Relaxed structures: Ga2AsSb

A uniaxial stress strained Ga2AsSb along [001]. Positive strain is tensile. The atoms and the rest of the lattice relaxed, so that the only stress is the imposed one.

Ga2AsSb (P-4m2), -1% uniaxial strain along [001], relaxed in PBE (Quantum ESPRESSO):
{"group": "P-4m2", "cell": {"a": 4.249, "c": 5.927}, "sites": [["As", "1d", 0, 0, 0.5], ["Ga", "2g", 0, 0.5, 0.7329], ["Sb", "1b", 0.5, 0.5, 0]]}

Ga2AsSb (P-4m2), -0.5% uniaxial strain along [001], relaxed in PBE (Quantum ESPRESSO):
{"group": "P-4m2", "cell": {"a": 4.242, "c": 5.957}, "sites": [["As", "1d", 0, 0, 0.5], ["Ga", "2g", 0, 0.5, 0.733], ["Sb", "1b", 0.5, 0.5, 0]]}

Ga2AsSb (P-4m2), +0.5% uniaxial strain along [001], relaxed in PBE (Quantum ESPRESSO):
{"group": "P-4m2", "cell": {"a": 4.23, "c": 6.017}, "sites": [["As", "1d", 0, 0, 0.5], ["Ga", "2g", 0, 0.5, 0.7331], ["Sb", "1b", 0.5, 0.5, 0]]}

Ga2AsSb (P-4m2), +1% uniaxial strain along [001], relaxed in PBE (Quantum ESPRESSO):
{"group": "P-4m2", "cell": {"a": 4.224, "c": 6.047}, "sites": [["As", "1d", 0, 0, 0.5], ["Ga", "2g", 0, 0.5, 0.7331], ["Sb", "1b", 0.5, 0.5, 0]]}

Ga2AsSb (P-4m2), +1% uniaxial strain along [001], other dimensions held, relaxed in PBE (Quantum ESPRESSO):
{"group": "P-4m2", "cell": {"a": 4.236, "c": 6.047}, "sites": [["As", "1d", 0, 0, 0.5], ["Ga", "2g", 0, 0.5, 0.7332], ["Sb", "1b", 0.5, 0.5, 0]]}
